AgNiRhCl6 (P-31m)

This crystal was modelled from KNiRhCl6 (P312) by rearranging the Ni and Rh atoms into a pattern of space group P-31m, then replacing K by Ag.

How was it computed?
VASP relaxed the cell in r2SCAN+rVV10, with PBE PAW potentials (Cl, Ni, Rh_pv, Ag), a 450 eV cutoff, Gaussian smearing of 0.02 eV. That geometry also served for the hybrid HSE06 (VASP). A copy was also relaxed with rev-vdW-DF2 (VASP).

Computing times, on virtual CPUs of a shared Intel Xeon server
Method | k-points | One run
r2SCAN+rVV10 (VASP) | 4×4×2 | not given
rev-vdW-DF2 (VASP) | 4×4×2 | not given
OFR2 (VASP) | 4×4×2 | not given
M05-2X (VASP) | 2×2×1 | not given
HSE06 (VASP) | 2×2×1 | not given
PBEsol+DMFT (w2dynamics) | 6×6×4 | 24 min on 8 CPUs
One run is the wall time to compute the 18-atom cell from scratch, at fixed geometry with those k-points, plus any analysis of its bands, orbitals and charges, which differs between methods. DMFT's k-points and times are for primitive cells, which can have fewer atoms, and one run covers its bands and all the iterations of its loop.

An atom moved by 1.0 Å as the cell relaxed, so its bonds may not be those that it was built with. The cell's proportions changed by 23% as it relaxed. The spins were started parallel, and another order may lie lower.

Where are the atoms?
The crystal is trigonal, P-31m (No. 162), with a = 6.205 Å, c = 11.515 Å. Its sites are Cl 6k (0, 0.6097, 0.1227), 6k (0, 0.3540, 0.3905); Ag 2e (0, 0, 0.1357); Ni 2c (1/3, 2/3, 0); Rh 2d (1/3, 2/3, 1/2).

What does the calculation predict?
Band gap (eV): r2SCAN+rVV10 gives 1.12, HSE06 gives 2.33, rev-vdW-DF2 gives 0.60
Formation energy (eV/atom): r2SCAN+rVV10 gives −0.871, rev-vdW-DF2 gives −0.686
Spin moment per atom (μB): r2SCAN+rVV10 gives 0.22, HSE06 gives 0.22, rev-vdW-DF2 gives 0.22
Volume per atom (Å³): r2SCAN+rVV10 gives 21.33, rev-vdW-DF2 gives 21.42
Harmonic-mean electron mass (m_e): r2SCAN+rVV10 gives 3.801

In r2SCAN+rVV10 the valence edge is mainly Cl p, Ag d and Ni d; the conduction edge is mainly Rh d and Cl p. M05-2X typically makes a semiconductor's gap 2.1 eV too wide. The hybrid M05-2X in the program VASP disagrees on the band gap, giving 5.38 eV. Dynamical mean-field theory (PBEsol+DMFT in w2dynamics; U = 8.9 eV and J = 0.93 eV on Ni d; U = 4.5 eV and J = 0.67 eV on Rh d; a static U of 4 eV on Cl p) describes the paramagnet at 600 K. Such results depend on U and J, and a gap is typically 0.6 eV off. The paramagnet is an insulator, whose states are 16% Ni and Rh d just below the gap and 57% just above. It has a gap of about 1.2 eV and unscreened d moments of up to 1.9 μB.